Relaxed structures: SrTiO3

In SrTiO3, every Sr atom was replaced by Ca, Sn or Pb. Each began in the structure of SrTiO3, and the atoms and the lattice relaxed within its symmetry.

CaTiO3 (Imma), relaxed in r2SCAN (VASP):
{"group": "Imma", "cell": {"a": 5.431, "b": 7.617, "c": 5.445}, "sites": [["Ca", "4e", 0, 0.25, 0.9885], ["O", "4e", 0, 0.25, 0.4173], ["O", "8g", 0.25, 0.0449, 0.75], ["Ti", "4b", 0, 0, 0.5]]}

SnTiO3 (Imma), unstable to distortion according to a learned potential, relaxed in PBE (VASP):
{"group": "Imma", "cell": {"a": 5.59, "b": 7.766, "c": 5.651}, "sites": [["O", "4e", 0, 0.25, 0.4467], ["O", "8g", 0.25, 0.0361, 0.75], ["Sn", "4e", 0, 0.25, 0.9766], ["Ti", "4b", 0, 0, 0.5]]}

PbTiO3 (Imma), unstable to distortion according to a learned potential, relaxed in r2SCAN (VASP):
{"group": "Imma", "cell": {"a": 5.57, "b": 7.871, "c": 5.577}, "sites": [["O", "4e", 0, 0.25, 0.4777], ["O", "8g", 0.25, 0.0115, 0.75], ["Pb", "4e", 0, 0.25, 0.9992], ["Ti", "4b", 0, 0, 0.5]]}

PbTiO3 (Imma), unstable to distortion according to a learned potential, relaxed in PBE (VASP):
{"group": "Imma", "cell": {"a": 5.611, "b": 7.926, "c": 5.62}, "sites": [["O", "4e", 0, 0.25, 0.4747], ["O", "8g", 0.25, 0.013, 0.75], ["Pb", "4e", 0, 0.25, 0.9989], ["Ti", "4b", 0, 0, 0.5]]}

CaTiO3 (Imma), held on the lattice of SrTiO3, relaxed in r2SCAN (VASP):
{"group": "Imma", "cell": {"a": 5.532, "b": 7.819, "c": 5.539}, "sites": [["Ca", "4e", 0, 0.25, 0.9877], ["O", "4e", 0, 0.25, 0.4224], ["O", "8g", 0.25, 0.0423, 0.75], ["Ti", "4b", 0, 0, 0.5]]}

CaTiO3 (Imma), held on the lattice of SrTiO3, relaxed in PBE (VASP):
{"group": "Imma", "cell": {"a": 5.57, "b": 7.869, "c": 5.58}, "sites": [["Ca", "4e", 0, 0.25, 0.9865], ["O", "4e", 0, 0.25, 0.4202], ["O", "8g", 0.25, 0.0434, 0.75], ["Ti", "4b", 0, 0, 0.5]]}
